Relaxed structures: HfZrSbAs

In HfZrSbAs, one As atom in 8 (next to 6 Zr) was replaced by Si, P or Zn. All runs used one cell of 32 atoms, in which the atoms and the lattice relaxed.

HfZrSbAs (P-3m1), relaxed in HSE06:
{"group": "P-3m1", "cell": {"a": 3.899, "c": 13.244}, "sites": [["As", "1a", 0, 0, 0], ["As", "1b", 0, 0, 0.5], ["Hf", "2d", "1/3", "2/3", 0.1073], ["Sb", "2d", "1/3", "2/3", 0.7518], ["Zr", "2d", "1/3", "2/3", 0.3924]]}

Si substituting for As (next to 6 Zr) in HfZrSbAs (P-3m1), 1 in 8, relaxed in r2SCAN:
{"group": "P-3m1", "cell": {"a": 7.827, "c": 13.274}, "sites": [["As", "1a", 0, 0, 0], ["As", "3e", 0, 0.5, 0], ["As", "3f", 0, 0.5, 0.5], ["Hf", "2d", "1/3", "2/3", 0.1067], ["Hf", "6i", 0.1672, 0.3344, 0.8926], ["Sb", "2d", "1/3", "2/3", 0.7515], ["Sb", "6i", 0.1667, 0.3335, 0.2468], ["Si", "1b", 0, 0, 0.5], ["Zr", "2d", "1/3", "2/3", 0.3912], ["Zr", "6i", 0.1634, 0.3268, 0.608]]}

Si substituting for As (next to 6 Zr) in HfZrSbAs (P-3m1), 1 in 8, relaxed in PBEsol:
{"group": "P-3m1", "cell": {"a": 7.728, "c": 13.219}, "sites": [["As", "1a", 0, 0, 0], ["As", "3e", 0, 0.5, 0], ["As", "3f", 0, 0.5, 0.5], ["Hf", "2d", "1/3", "2/3", 0.1067], ["Hf", "6i", 0.167, 0.3341, 0.8928], ["Sb", "2d", "1/3", "2/3", 0.751], ["Sb", "6i", 0.1667, 0.3334, 0.2474], ["Si", "1b", 0, 0, 0.5], ["Zr", "2d", "1/3", "2/3", 0.3916], ["Zr", "6i", 0.1642, 0.3284, 0.6079]]}

Si substituting for As (next to 6 Zr) in HfZrSbAs (P-3m1), 1 in 8, relaxed in HSE06:
{"group": "P-3m1", "cell": {"a": 7.787, "c": 13.268}, "sites": [["As", "1a", 0, 0, 0], ["As", "3e", 0, 0.5, 0], ["As", "3f", 0, 0.5, 0.5], ["Hf", "2d", "1/3", "2/3", 0.1073], ["Hf", "6i", 0.1672, 0.3343, 0.8921], ["Sb", "2d", "1/3", "2/3", 0.7504], ["Sb", "6i", 0.1667, 0.3335, 0.2479], ["Si", "1b", 0, 0, 0.5], ["Zr", "2d", "1/3", "2/3", 0.3918], ["Zr", "6i", 0.1637, 0.3274, 0.6076]]}

P substituting for As (next to 6 Zr) in HfZrSbAs (P-3m1), 1 in 8, relaxed in r2SCAN:
{"group": "P-3m1", "cell": {"a": 7.819, "c": 13.237}, "sites": [["As", "1a", 0, 0, 0], ["As", "3e", 0, 0.5, 0], ["As", "3f", 0, 0.5, 0.5], ["Hf", "2d", "1/3", "2/3", 0.1069], ["Hf", "6i", 0.1679, 0.3358, 0.8924], ["P", "1b", 0, 0, 0.5], ["Sb", "2d", "1/3", "2/3", 0.7495], ["Sb", "6i", 0.1667, 0.3334, 0.2471], ["Zr", "2d", "1/3", "2/3", 0.3919], ["Zr", "6i", 0.1603, 0.3206, 0.6057]]}

P substituting for As (next to 6 Zr) in HfZrSbAs (P-3m1), 1 in 8, relaxed in PBEsol:
{"group": "P-3m1", "cell": {"a": 7.721, "c": 13.18}, "sites": [["As", "1a", 0, 0, 0], ["As", "3e", 0, 0.5, 0], ["As", "3f", 0, 0.5, 0.5], ["Hf", "2d", "1/3", "2/3", 0.1069], ["Hf", "6i", 0.1678, 0.3356, 0.8925], ["P", "1b", 0, 0, 0.5], ["Sb", "2d", "1/3", "2/3", 0.7488], ["Sb", "6i", 0.1667, 0.3335, 0.2478], ["Zr", "2d", "1/3", "2/3", 0.3923], ["Zr", "6i", 0.1607, 0.3215, 0.6055]]}

P substituting for As (next to 6 Zr) in HfZrSbAs (P-3m1), 1 in 8, relaxed in HSE06:
{"group": "P-3m1", "cell": {"a": 7.78, "c": 13.226}, "sites": [["As", "1a", 0, 0, 0], ["As", "3e", 0, 0.5, 0], ["As", "3f", 0, 0.5, 0.5], ["Hf", "2d", "1/3", "2/3", 0.1073], ["Hf", "6i", 0.168, 0.3359, 0.8918], ["P", "1b", 0, 0, 0.5], ["Sb", "2d", "1/3", "2/3", 0.7483], ["Sb", "6i", 0.1667, 0.3335, 0.2483], ["Zr", "2d", "1/3", "2/3", 0.3925], ["Zr", "6i", 0.1602, 0.3205, 0.605]]}

Zn substituting for As (next to 6 Zr) in HfZrSbAs (P-3m1), 1 in 8, relaxed in r2SCAN:
{"group": "P-3m1", "cell": {"a": 7.826, "c": 13.299}, "sites": [["As", "1a", 0, 0, 0], ["As", "3e", 0, 0.5, 0], ["As", "3f", 0, 0.5, 0.5], ["Hf", "2d", "1/3", "2/3", 0.1068], ["Hf", "6i", 0.1663, 0.3326, 0.893], ["Sb", "2d", "1/3", "2/3", 0.752], ["Sb", "6i", 0.1665, 0.3329, 0.2466], ["Zn", "1b", 0, 0, 0.5], ["Zr", "2d", "1/3", "2/3", 0.3904], ["Zr", "6i", 0.1665, 0.3329, 0.611]]}

Zn substituting for As (next to 6 Zr) in HfZrSbAs (P-3m1), 1 in 8, relaxed in PBEsol:
{"group": "P-3m1", "cell": {"a": 7.726, "c": 13.245}, "sites": [["As", "1a", 0, 0, 0], ["As", "3e", 0, 0.5, 0], ["As", "3f", 0, 0.5, 0.5], ["Hf", "2d", "1/3", "2/3", 0.1069], ["Hf", "6i", 0.1661, 0.3323, 0.8932], ["Sb", "2d", "1/3", "2/3", 0.7518], ["Sb", "6i", 0.1664, 0.3327, 0.2472], ["Zn", "1b", 0, 0, 0.5], ["Zr", "2d", "1/3", "2/3", 0.3908], ["Zr", "6i", 0.1673, 0.3347, 0.6109]]}

Zn substituting for As (next to 6 Zr) in HfZrSbAs (P-3m1), 1 in 8, relaxed in HSE06:
{"group": "P-3m1", "cell": {"a": 7.789, "c": 13.297}, "sites": [["As", "1a", 0, 0, 0], ["As", "3e", 0, 0.5, 0], ["As", "3f", 0, 0.5, 0.5], ["Hf", "2d", "1/3", "2/3", 0.1073], ["Hf", "6i", 0.166, 0.3319, 0.8927], ["Sb", "2d", "1/3", "2/3", 0.7515], ["Sb", "6i", 0.1665, 0.3329, 0.2476], ["Zn", "1b", 0, 0, 0.5], ["Zr", "2d", "1/3", "2/3", 0.3909], ["Zr", "6i", 0.1674, 0.3348, 0.611]]}
